Na2InBiI6 (R3)

The starting structure is a calculated one from the Alexandria database (agm004962786).

Method
We optimised the atoms and lattice with plane-wave HSE06 in our DFT code, keeping the symmetry. For comparison we relaxed it with r2SCAN (our DFT code) and the machine-learned potential PET-OMAD-S.

Computing times, on virtual CPUs of a shared AMD EPYC server
Method | k-points | One run
HSE06 (our DFT code) | 3×3×3 | 1.9 min on 2 CPUs
r2SCAN (our DFT code) | 4×4×4 | 97 s on 1 CPU
r2SCAN+D3(BJ) (our DFT code) | 4×4×4 | 1.8 min on 2 CPUs
TASK (VASP) | 4×4×4 | not given
DD-PBE0 (VASP) | 2×2×2 | not given
PET-OMAD-S | n/a | under 1 s on 1 CPU
One run is the wall time to compute the 10-atom cell from scratch, at fixed geometry with those k-points, plus any analysis of its bands, orbitals and charges, which differs between methods. One run of DD-PBE0 (VASP) leaves out the run for its permittivity. Semilocal runs correct the energies, forces and stresses of HSE06 (our DFT code) for a coarse k-mesh, and a single run's time leaves them out.

Spin-orbit coupling is left out of the properties listed below, though the crystal holds Bi and I. The formation energy's elemental references include the I2 molecule.

Structure
The crystal is trigonal (R3). Its primitive cell in POSCAR format:
Na2InBiI6
1.0
4.0632 2.3459 7.4711
-4.0632 2.3459 7.4711
0 -4.6918 7.4711
Na In I Bi
2 1 6 1
Direct
0.9998 0.9998 0.9998
0.5127 0.5127 0.5127
0.8144 0.8144 0.8144
0.9339 0.2338 0.5788
0.2338 0.5788 0.9339
0.5788 0.9339 0.2338
0.1246 0.7168 0.3854
0.7168 0.3854 0.1246
0.3854 0.1246 0.7168
0.324 0.324 0.324

Na has 6 I at 3.22 to 3.35 Å; In has 6 I at 3.42 to 3.50 Å; Bi has 6 I at 3.07 to 3.12 Å.

Properties
Band gap (eV): HSE06 gives 2.25, r2SCAN gives 1.81
Formation energy (eV/atom): HSE06 gives −0.937, r2SCAN gives −1.032, PET-OMAD-S gives −0.895
Volume per atom (Å³): HSE06 gives 42.73, r2SCAN gives 42.01, PET-OMAD-S gives 40.53
Bulk modulus (GPa): PET-OMAD-S gives 13
Harmonic-mean hole mass (m_e): r2SCAN gives 0.45
Shear modulus (GPa): PET-OMAD-S gives 4

In HSE06 the gap is nearly direct.

Stability
At 0 K, HSE06 finds no imaginary vibration at the zone centre.